Crystal record: Al5NAs3Sb (Cm)

Al5NAs3Sb was built from In5NAs3Sb (R3m; itself made from InAs by substitution) by replacing In by Al.

Structure relaxed by PBEsol in the program VASP. Relaxed separately: the machine-learned potential PET-OMat-S and r2SCAN (VASP).

Computing times, on virtual CPUs of a shared Intel Xeon server
Method | k-points | One run
PBEsol (VASP) | 9×9×2 | 3.4 min on 1 CPU
v2-sregTM (VASP) | 9×9×2 | 4.7 min on 1 CPU
r2SCAN (VASP) | 9×9×2 | 2.6 min on 4 CPUs
HSE06 (VASP) | 8×8×2 | 7.7 min on 16 CPUs
PET-OMat-S | n/a | under 1 s on 1 CPU
One run is the wall time to compute the 10-atom cell from scratch, at fixed geometry with those k-points, plus any analysis of its bands, orbitals and charges, which differs between methods. HSE06 (VASP) takes its exact exchange from every second k-point along each axis.

A machine-learned potential finds that this structure, once disturbed, distorts and gains at least 83 meV per atom. The density of states is a broadened average over interpolated bands, and can be 20% or more from the value at the Fermi level itself.

Property | Method and value
Formation energy (eV/atom) | PBEsol gives −0.300, PET-OMat-S gives −0.327, r2SCAN gives −0.456
Volume per atom (Å³) | PBEsol gives 21.86, PET-OMat-S gives 22.42, r2SCAN gives 21.90
Bulk modulus (GPa) | PET-OMat-S gives 65
Density of states at E_F (states/eV per atom) | PBEsol gives 0.06, r2SCAN gives 0.03

It has no band gap in PBEsol. It has none in HSE06 either.

At 0 K, PET-OMat-S finds it unstable, with imaginary vibration in a supercell of 40 atoms (down to 89i cm⁻¹).

Monoclinic, Cm (No. 8), with a = 7.175 Å, b = 3.796 Å, c = 16.079 Å, β = 93.2°
N 2a (0.899, 0, 0.9916)
As 2a (0.489, 0, 0.1747), 2a (0.185, 0, 0.6156), 2a (0.541, 0, 0.8206)
Al 2a (0.433, 0, 0.0226), 2a (0.820, 0, 0.2259), 2a (0.162, 0, 0.4636), 2a (0.515, 0, 0.6683), 2a (0.873, 0, 0.8757)
Sb 2a (0.833, 0, 0.3913)